Relaxed structures: TaTiC2

Films of TaTiC2 with (110) faces were cut to different thicknesses. Each has the bulk's composition, and bare surfaces. Indices refer to the conventional cell of the ordered crystal (P4/mmm). On the cubic axes of the simpler crystal in which Ti and Ta aren't told apart, (110) is of the type {100}. The in-plane lattice was held at the bulk's, and all atoms relaxed.

The (110) surface of TaTiC2 (P4/mmm), 4.4 Å film, relaxed in PBEsol (VASP):
8
Lattice="4.3604 0 0 0 4.3854 0 0 0 15.1927" pbc="T T F"
C 0 0 6.464
C 2.18 2.193 6.47
Ta 2.18 0 6.598
Ti 0 2.193 6.583
Ti 0 0 8.61
Ta 2.18 2.193 8.595
C 2.18 0 8.723
C 0 2.193 8.728

The (110) surface of TaTiC2 (P4/mmm), 6.6 Å film, relaxed in PBEsol (VASP):
12
Lattice="4.3604 0 0 0 4.3854 0 0 0 17.3854" pbc="T T F"
C 2.18 2.193 6.448
C 0 0 6.475
Ta 2.18 0 6.623
Ti 0 2.193 6.613
Ti 0 0 8.693
C 2.18 0 8.693
C 0 2.193 8.693
Ta 2.18 2.193 8.693
Ta 2.18 0 10.762
Ti 0 2.193 10.773
C 0 0 10.91
C 2.18 2.193 10.937

The (110) surface of TaTiC2 (P4/mmm), 8.8 Å film, relaxed in PBEsol (VASP):
16
Lattice="4.3604 0 0 0 4.3854 0 0 0 19.5782" pbc="T T F"
C 0 0 6.479
C 2.18 2.193 6.456
Ta 2.18 0 6.611
Ti 0 2.193 6.613
Ti 0 0 8.727
C 2.18 0 8.656
C 0 2.193 8.672
Ta 2.18 2.193 8.737
Ta 2.18 0 10.841
C 0 0 10.906
Ti 0 2.193 10.851
C 2.18 2.193 10.922
Ti 0 0 12.966
Ta 2.18 2.193 12.967
C 2.18 0 13.123
C 0 2.193 13.099
